Relaxed structures: NiSi

In NiSi, a fraction x of the Ni atoms was replaced by Pt. Every composition used one cell of 8 atoms with 4 of these sites, and the atoms and the lattice relaxed.

NiSi (Pnma), relaxed in r2SCAN (our DFT code):
{"group": "Pnma", "cell": {"a": 5.14, "b": 3.315, "c": 5.588}, "sites": [["Ni", "4c", 0.0073, 0.25, 0.8112], ["Si", "4c", 0.179, 0.25, 0.4184]]}

NiSi (Pnma), relaxed in OFR2 (VASP):
{"group": "Pnma", "cell": {"a": 5.137, "b": 3.312, "c": 5.583}, "sites": [["Ni", "4c", 0.0076, 0.25, 0.8111], ["Si", "4c", 0.1798, 0.25, 0.4182]]}

NiSi (Pnma), relaxed in HSE06 (our DFT code):
{"group": "Pnma", "cell": {"a": 5.162, "b": 3.314, "c": 5.52}, "sites": [["Ni", "4c", 0.0076, 0.25, 0.8126], ["Si", "4c", 0.1806, 0.25, 0.4156]]}

Ni3PtSi4 (Pm), relaxed in r2SCAN (our DFT code):
{"group": "Pm", "cell": {"a": 5.232, "b": 3.406, "c": 5.712, "beta": 90.21}, "sites": [["Ni", "1a", 0.0038, 0, 0.8134], ["Ni", "1b", 0.4966, 0.5, 0.3034], ["Ni", "1b", 0.9902, 0.5, 0.1909], ["Pt", "1a", 0.5035, 0, 0.6881], ["Si", "1a", 0.1721, 0, 0.4047], ["Si", "1a", 0.6874, 0, 0.0932], ["Si", "1b", 0.3113, 0.5, 0.9329], ["Si", "1b", 0.8352, 0.5, 0.5734]]}

NiPtSi2 (Pmn21), relaxed in r2SCAN (our DFT code):
{"group": "Pmn2_1", "cell": {"a": 3.484, "b": 5.367, "c": 5.814}, "sites": [["Ni", "2a", 0, 0.2504, 0.695], ["Pt", "2a", 0, 0.755, 0.8133], ["Si", "2a", 0, 0.425, 0.0769], ["Si", "2a", 0, 0.9229, 0.4147]]}

NiPtSi2 (Pmn21), relaxed in OFR2 (VASP):
{"group": "Pmn2_1", "cell": {"a": 3.482, "b": 5.357, "c": 5.8}, "sites": [["Ni", "2a", 0, 0.2514, 0.6945], ["Pt", "2a", 0, 0.7561, 0.8134], ["Si", "2a", 0, 0.4263, 0.078], ["Si", "2a", 0, 0.9231, 0.414]]}

NiPtSi2 (Pmn21), relaxed in HSE06 (our DFT code):
{"group": "Pmn2_1", "cell": {"a": 3.478, "b": 5.375, "c": 5.76}, "sites": [["Ni", "2a", 0, 0.2513, 0.6933], ["Pt", "2a", 0, 0.756, 0.8147], ["Si", "2a", 0, 0.4271, 0.0798], ["Si", "2a", 0, 0.9228, 0.4122]]}

NiPt3Si4 (Pm), relaxed in r2SCAN (our DFT code):
{"group": "Pm", "cell": {"a": 5.46, "b": 3.548, "c": 5.906, "beta": 90.2}, "sites": [["Ni", "1a", 0.9992, 0, 0.8019], ["Pt", "1a", 0.5004, 0, 0.6991], ["Pt", "1b", 0.0009, 0.5, 0.1825], ["Pt", "1b", 0.504, 0.5, 0.3075], ["Si", "1a", 0.1658, 0, 0.4311], ["Si", "1a", 0.6867, 0, 0.0755], ["Si", "1b", 0.311, 0.5, 0.9095], ["Si", "1b", 0.8319, 0.5, 0.593]]}

PtSi (Pnma), relaxed in OFR2 (VASP):
{"group": "Pnma", "cell": {"a": 5.596, "b": 3.608, "c": 5.938}, "sites": [["Pt", "4c", 0.0044, 0.75, 0.1934], ["Si", "4c", 0.1786, 0.25, 0.4167]]}
